Relaxed structures: TiPt3

In TiPt3, one Pt atom in 24 was replaced by Ni, Zn or Ag. All runs used one cell of 32 atoms, in which the atoms and the lattice relaxed.

Ni substituting for Pt in TiPt3 (Pm-3m), 1 in 24, relaxed in PBEsol (VASP):
{"group": "P4/mmm", "cell": {"a": 7.779, "c": 7.764}, "sites": [["Ni", "1a", 0, 0, 0], ["Pt", "1b", 0, 0, 0.5], ["Pt", "1c", 0.5, 0.5, 0], ["Pt", "1d", 0.5, 0.5, 0.5], ["Pt", "2e", 0, 0.5, 0.5], ["Pt", "2f", 0, 0.5, 0], ["Pt", "8s", 0, 0.2472, 0.245], ["Pt", "8t", 0.2493, 0.5, 0.2506], ["Ti", "4j", 0.2467, 0.2467, 0], ["Ti", "4k", 0.2503, 0.2503, 0.5]]}

Zn substituting for Pt in TiPt3 (Pm-3m), 1 in 24, relaxed in PBEsol (VASP):
{"group": "P4/mmm", "cell": {"a": 7.817, "c": 7.739}, "sites": [["Pt", "1b", 0, 0, 0.5], ["Pt", "1c", 0.5, 0.5, 0], ["Pt", "1d", 0.5, 0.5, 0.5], ["Pt", "2e", 0, 0.5, 0.5], ["Pt", "2f", 0, 0.5, 0], ["Pt", "8s", 0, 0.2491, 0.2449], ["Pt", "8t", 0.2492, 0.5, 0.2509], ["Ti", "4j", 0.2543, 0.2543, 0], ["Ti", "4k", 0.2494, 0.2494, 0.5], ["Zn", "1a", 0, 0, 0]]}

Ag substituting for Pt in TiPt3 (Pm-3m), 1 in 24, relaxed in PBEsol (VASP):
{"group": "P4/mmm", "cell": {"a": 7.817, "c": 7.78}, "sites": [["Ag", "1a", 0, 0, 0], ["Pt", "1b", 0, 0, 0.5], ["Pt", "1c", 0.5, 0.5, 0], ["Pt", "1d", 0.5, 0.5, 0.5], ["Pt", "2e", 0, 0.5, 0.5], ["Pt", "2f", 0, 0.5, 0], ["Pt", "8s", 0, 0.251, 0.2498], ["Pt", "8t", 0.2496, 0.5, 0.2502], ["Ti", "4j", 0.2543, 0.2543, 0], ["Ti", "4k", 0.2496, 0.2496, 0.5]]}
